Rb3K3Hg3TeSe2 (Imm2)

Rb3K3Hg3TeSe2 was built from RbKHgTe (F-43m) by replacing 66.7% of the Te by Se in an ordered pattern.

How was it computed?
r2SCAN: meta-GGA DFT, gave the structure
HSE06: hybrid DFT, at the r2SCAN geometry
PBEsol: plane-wave DFT, relaxed for itself
PET-OMAD-S+D3(BJ): machine-learned potential, relaxed for itself

Computing times, on virtual CPUs of a shared AMD EPYC server
Method | k-points | One run
r2SCAN | 4×4×4 | 2.2 min on 1 CPU
PBEsol | 4×4×4 | 89 s on 1 CPU
HSE06 | 2×2×2 | 64 s on 1 CPU
DD-RSH-CAM | 2×2×2 | 98 s on 1 CPU
PET-OMAD-S+D3(BJ) | n/a | under 1 s on 1 CPU
One run is the wall time to compute the 12-atom cell from scratch, at fixed geometry with those k-points, plus any analysis of its bands, orbitals and charges, which differs between methods. One run of DD-RSH-CAM leaves out the run for its permittivity.

Spin-orbit coupling is left out of the properties listed below, though the crystal holds Hg and Te.

Where are the atoms?
The crystal is orthorhombic (Imm2). Its primitive cell in extended XYZ format, in Å:
12
Lattice="4.1058 -4.1058 0 0 0 -8.2525 8.2126 4.1068 4.1262" pbc="T T T"
K 8.142 -0.07 -4.062
K 0 0 -4.27
K 4.177 0.071 0.065
Rb 0 0 -8.105
Rb 4.203 0.097 -4.193
Rb 8.115 -0.096 -0.067
Se 6.151 -2.061 -6.173
Se 6.168 2.062 -2.046
Te 2.053 -2.053 -2.087
Hg 2.053 -2.053 -6.139
Hg 6.024 -2.188 -2.093
Hg 6.295 2.189 2.033

What is known of its stability?
At 0 K, r2SCAN finds a vibration that is very soft or unstable.

What does the calculation predict?
Property | Method and value
Band gap (eV) | r2SCAN gives 2.24, HSE06 gives 2.48, PBEsol gives 1.83
Formation energy (eV/atom) | r2SCAN gives −0.913, PBEsol gives −0.731, PET-OMAD-S+D3(BJ) gives −0.761
Volume per atom (Å³) | r2SCAN gives 34.78, PBEsol gives 33.28, PET-OMAD-S+D3(BJ) gives 30.73
Long-wavelength refractive index | r2SCAN gives 2.37, PBEsol gives 2.57

In r2SCAN the gap is direct in this ordered cell; the valence edge is mainly Se p and Te p.